Relaxed structures: GeSi2C2Sn

The amount of As in GeSi2C2Sn was varied, by putting it in place of one Sn atom (site 1 of 2) in cells of 48 and 24 atoms. In each cell the atoms and the lattice relaxed.

GeSi2C2Sn (P3m1), relaxed in PBEsol (GPAW):
{"group": "P3m1", "cell": {"a": 3.492, "c": 17.603}, "sites": [["C", "1b", "1/3", "2/3", 0.6328], ["C", "1b", "1/3", "2/3", 0.968], ["C", "1c", "2/3", "1/3", 0.1061], ["C", "1c", "2/3", "1/3", 0.7992], ["Ge", "1b", "1/3", "2/3", 0.2707], ["Ge", "1c", "2/3", "1/3", 0.4649], ["Si", "1b", "1/3", "2/3", 0.1343], ["Si", "1b", "1/3", "2/3", 0.5258], ["Si", "1c", "2/3", "1/3", 0.3311], ["Si", "1c", "2/3", "1/3", 0.998], ["Sn", "1b", "1/3", "2/3", 0.8428], ["Sn", "1c", "2/3", "1/3", 0.6763]]}

As substituting for Sn (site 1 of 2) in GeSi2C2Sn (P3m1), 12.5% As, relaxed in PBEsol (GPAW):
{"group": "P3m1", "cell": {"a": 6.967, "c": 17.532}, "sites": [["As", "1a", 0, 0, 0.676], ["C", "1a", 0, 0, 0.1057], ["C", "1a", 0, 0, 0.79], ["C", "1b", "1/3", "2/3", 0.633], ["C", "1b", "1/3", "2/3", 0.9677], ["C", "3d", 0.0006, 0.5003, 0.7991], ["C", "3d", 0.3143, 0.1572, 0.6368], ["C", "3d", 0.3306, 0.1653, 0.9663], ["C", "3d", 0.5004, 0.0008, 0.1053], ["Ge", "1a", 0, 0, 0.4649], ["Ge", "1b", "1/3", "2/3", 0.2706], ["Ge", "3d", 0.335, 0.1675, 0.2709], ["Ge", "3d", 0.5013, 0.0025, 0.467], ["Si", "1a", 0, 0, 0.3307], ["Si", "1a", 0, 0, 0.9972], ["Si", "1b", "1/3", "2/3", 0.1335], ["Si", "1b", "1/3", "2/3", 0.5259], ["Si", "3d", 0.0006, 0.5003, 0.3324], ["Si", "3d", 0.0008, 0.5004, 0.9967], ["Si", "3d", 0.3302, 0.1651, 0.5286], ["Si", "3d", 0.3337, 0.1669, 0.1339], ["Sn", "1b", "1/3", "2/3", 0.8428], ["Sn", "3d", 0.0004, 0.5002, 0.6765], ["Sn", "3d", 0.3317, 0.1658, 0.8406]]}

As substituting for Sn (site 1 of 2) in GeSi2C2Sn (P3m1), 25% As, relaxed in PBEsol (GPAW):
24
Lattice="3.4912 0 0 -1.7456 3.0235 0 0 0 34.7285" pbc="T T T"
Si 1.746 1.008 0.04
C 1.746 1.008 1.944
Si 0 2.016 2.451
Ge 0 2.016 4.849
Si 1.746 1.008 5.917
Ge 1.746 1.008 8.274
Si 0 2.016 9.334
C 0 2.016 11.229
As 1.746 1.008 11.719
C 1.746 1.008 13.679
Sn 0 2.016 14.423
C 0 2.016 16.63
Si 1.746 1.008 17.157
C 1.746 1.008 19.062
Si 0 2.016 19.559
Ge 0 2.016 21.96
Si 1.746 1.008 23.024
Ge 1.746 1.008 25.379
Si 0 2.016 26.453
C 0 2.016 28.335
Sn 1.746 1.008 29.103
C 1.746 1.008 31.266
Sn 0 2.016 32.035
C 0 2.016 34.237
